Crystal record: AuAg7InGa (Pm)

This crystal was modelled from AuAg7InSn (Pm; itself made from Ag4In by substitution) by replacing Sn by Ga.

Method
VASP relaxed the cell in PBEsol, with PBE PAW potentials (Ga_d, Ag, In_d, Au), a 450 eV cutoff, Gaussian smearing of 0.1 eV. A copy was also relaxed with the machine-learned potential MACE-MPA-0.

Computing times, on virtual CPUs of a shared Intel Xeon server
Method | k-points | One run
PBEsol (VASP) | 7×11×3 | 3 min on 2 CPUs
MACE-MPA-0 | n/a | under 1 s on 1 CPU
One run is the wall time to compute the 10-atom cell from scratch, at fixed geometry with those k-points, plus any analysis of its bands, orbitals and charges, which differs between methods.

The density of states is a broadened average over interpolated bands, and can be 20% or more from the value at the Fermi level itself.

Structure
{"space_group": "Pm (No. 6)", "abc_angstrom": [5.105, 2.895, 11.777], "angles": [90, 98.02, 90], "sites": [["Ag", "1a", 0.5925, 0, 0.7941], ["Ag", "1a", 0.1946, 0, 0.6003], ["Ag", "1a", 0.8031, 0, 0.3995], ["Ag", "1a", 0.4048, 0, 0.2048], ["Ag", "1b", 0.6977, 0.5, 0.5969], ["Ag", "1b", 0.3008, 0.5, 0.4026], ["Ag", "1b", 0.9116, 0.5, 0.2008], ["In", "1b", 0.5036, 0.5, 0.0008], ["Ga", "1a", 0.0022, 0, 0.9982], ["Au", "1b", 0.0891, 0.5, 0.8021]]}

Properties
Method | Formation energy (eV/atom) | Volume per atom (Å³) | Bulk modulus (GPa) | Density of states at E_F (states/eV per atom)
PBEsol | −0.011 | 17.24 | n/a | 0.27
MACE-MPA-0 | −0.008 | 18.59 | 73 | n/a

It has no band gap in PBEsol.

Stability
At 0 K, MACE-MPA-0 finds no imaginary vibration in a supercell of 80 atoms.